Relaxed structures: BeSiN2

In BeSiN2, one Be atom in 8 was replaced by B or Ga. All runs used one cell of 32 atoms, in which the atoms and the lattice relaxed.

BeSiN2 (Pna21), relaxed in r2SCAN+D3(BJ):
{"group": "Pna2_1", "cell": {"a": 4.954, "b": 5.72, "c": 4.656}, "sites": [["Be", "4a", 0.0829, 0.3748, 0.9998], ["N", "4a", 0.0794, 0.8775, 0.3741], ["N", "4a", 0.0843, 0.3723, 0.3788], ["Si", "4a", 0.0853, 0.875, 0.9993]]}

B substituting for Be in BeSiN2 (Pna21), 1 in 8, relaxed in r2SCAN:
32
Lattice="-4.9363 -0.0082 -4.6804 4.9396 -0.0001 -4.684 -0.003 -5.7029 -4.6872" pbc="T T T"
N 0.423 -4.977 -12.418
Si -0.428 -3.568 -11.728
N 2.064 -5.011 -9.975
N -0.402 -3.553 -9.984
N -2.975 -5.022 -9.921
Be 0.405 -4.994 -9.381
Be 2.865 -3.588 -9.352
Si 0.416 -2.14 -9.35
Be -2.052 -3.536 -9.344
N 0.409 -4.983 -7.624
N -2.05 -3.578 -7.592
N 2.873 -3.583 -7.598
N 0.394 -2.159 -7.6
N -2.078 -0.704 -7.597
Si -2.886 -4.993 -7.036
Si 2.03 -4.989 -7.025
Si -0.415 -3.582 -7.028
Be -2.876 -2.148 -7.01
Be 2.061 -2.14 -7.012
Be -0.429 -0.738 -7.028
N -2.883 -2.153 -5.252
N 2.069 -2.113 -5.256
N -0.433 -0.733 -5.278
N -0.316 -3.657 -5.245
N 4.594 -0.608 -5.22
B 0.423 -4.995 -4.687
Si 0.432 -2.137 -4.679
Si -2.06 -0.745 -4.664
Si 2.907 -0.706 -4.662
N 0.391 -2.143 -2.933
N -2.071 -0.708 -2.922
Be -0.399 -0.697 -2.353

B substituting for Be in BeSiN2 (Pna21), 1 in 8, relaxed in PBEsol:
32
Lattice="-4.9379 -0.0069 -4.6819 4.9399 -0.0004 -4.6841 -0.0027 -5.6982 -4.6873" pbc="T T T"
N 0.416 -4.979 -12.427
Si -0.43 -3.564 -11.729
N 2.059 -4.997 -9.971
N -0.409 -3.555 -9.979
N -2.984 -5.012 -9.916
Be 0.404 -4.99 -9.378
Be 2.872 -3.583 -9.352
Si 0.423 -2.14 -9.354
Be -2.058 -3.54 -9.347
N 0.403 -4.986 -7.629
N -2.057 -3.567 -7.601
N 2.868 -3.573 -7.604
N 0.396 -2.151 -7.598
N -2.074 -0.707 -7.596
Si -2.89 -4.987 -7.038
Si 2.028 -4.985 -7.025
Si -0.42 -3.579 -7.027
Be -2.877 -2.146 -7.012
Be 2.06 -2.138 -7.012
Be -0.426 -0.732 -7.031
N -2.874 -2.156 -5.261
N 2.075 -2.117 -5.262
N -0.427 -0.724 -5.286
N -0.32 -3.661 -5.239
N 4.598 -0.605 -5.223
B 0.421 -4.991 -4.685
Si 0.433 -2.134 -4.679
Si -2.056 -0.742 -4.664
Si 2.905 -0.701 -4.664
N 0.396 -2.134 -2.927
N -2.067 -0.713 -2.917
Be -0.401 -0.696 -2.346

Ga substituting for Be in BeSiN2 (Pna21), 1 in 8, spin-polarized, relaxed in r2SCAN:
32
Lattice="-5.0112 -0.0037 -4.7436 5.0131 0.0049 -4.7456 -0.004 -5.7844 -4.7439" pbc="T T T"
N 0.41 -5.017 -12.265
Si -0.435 -3.56 -11.788
N -2.729 -5.017 -10.203
N 2.106 -5.084 -10.066
N -0.366 -3.539 -10.042
Ga -4.528 -5.193 -9.452
Be 0.387 -5.042 -9.486
Be -2.033 -3.592 -9.5
Be 2.921 -3.606 -9.509
Si 0.494 -2.078 -9.456
N -2.099 -0.711 -7.754
N 0.445 -5.035 -7.674
N -2.079 -3.659 -7.7
N 2.958 -3.598 -7.717
N 0.388 -2.178 -7.692
Si 2.128 -5.036 -7.192
Si -2.912 -5.066 -7.067
Si -0.426 -3.611 -7.146
Be -2.917 -2.186 -7.135
Be 2.07 -2.153 -7.112
Be -0.434 -0.741 -7.046
N -0.429 -3.569 -5.375
N -2.898 -2.208 -5.383
N 4.448 -0.844 -5.435
N 2.029 -2.169 -5.315
N -0.466 -0.746 -5.276
Si 2.867 -0.761 -4.762
Si 0.388 -2.156 -4.74
Si -2.169 -0.741 -4.731
N 0.396 -2.194 -2.986
N -2.115 -0.698 -2.965
Be -0.444 -0.744 -2.426

Ga substituting for Be in BeSiN2 (Pna21), 1 in 8, spin-polarized, relaxed in PBEsol:
32
Lattice="-5.0132 -0.0056 -4.7448 5.0162 0.0063 -4.7479 -0.0054 -5.7839 -4.746" pbc="T T T"
N 0.399 -5.023 -12.265
Si -0.442 -3.558 -11.788
N -2.724 -5.011 -10.209
N 2.102 -5.077 -10.063
N -0.371 -3.545 -10.036
Ga -4.529 -5.194 -9.452
Be 0.388 -5.045 -9.489
Be -2.037 -3.59 -9.5
Be 2.922 -3.603 -9.511
Si 0.492 -2.085 -9.46
N -2.095 -0.72 -7.753
N 0.439 -5.042 -7.684
N -2.089 -3.654 -7.709
N 2.952 -3.586 -7.73
N 0.393 -2.171 -7.691
Si 2.129 -5.035 -7.201
Si -0.43 -3.612 -7.152
Si -2.919 -5.068 -7.07
Be -2.92 -2.185 -7.138
Be 2.072 -2.153 -7.116
Be -0.435 -0.739 -7.049
N -0.437 -3.574 -5.374
N -2.899 -2.206 -5.386
N 4.456 -0.843 -5.445
N 2.034 -2.178 -5.324
N -0.459 -0.741 -5.282
Si 2.871 -0.762 -4.766
Si 0.39 -2.159 -4.743
Si -2.16 -0.739 -4.734
N 0.401 -2.191 -2.982
N -2.111 -0.705 -2.961
Be -0.439 -0.743 -2.429

Ga substituting for Be in BeSiN2 (Pna21), 1 in 8, spin-polarized, relaxed in r2SCAN+D3(BJ):
32
Lattice="-4.9943 -0.0035 -4.7264 4.9952 0.005 -4.7274 -0.0045 -5.7633 -4.726" pbc="T T T"
N 0.405 -5 -12.219
Si -0.436 -3.545 -11.742
N -2.72 -4.995 -10.164
N 2.095 -5.064 -10.025
N -0.367 -3.526 -10.001
Be 0.384 -5.024 -9.45
Be -2.028 -3.577 -9.464
Be 2.91 -3.593 -9.472
Ga -4.513 -5.174 -9.416
Si 0.494 -2.069 -9.421
N -2.076 -3.644 -7.674
N 2.945 -3.582 -7.69
N 0.388 -2.168 -7.661
N -2.09 -0.711 -7.723
N 0.441 -5.019 -7.648
Si 2.119 -5.018 -7.166
Si -0.427 -3.598 -7.121
Be -2.907 -2.178 -7.11
Be 2.063 -2.146 -7.085
Si -2.904 -5.048 -7.04
Be -0.433 -0.738 -7.02
N -0.43 -3.558 -5.354
N -2.886 -2.203 -5.366
N 4.433 -0.84 -5.417
N 2.023 -2.164 -5.297
N -0.465 -0.741 -5.258
Si 0.386 -2.149 -4.723
Si 2.858 -0.759 -4.744
Si -2.163 -0.739 -4.714
N 0.397 -2.184 -2.973
N -2.106 -0.698 -2.951
Be -0.441 -0.741 -2.419
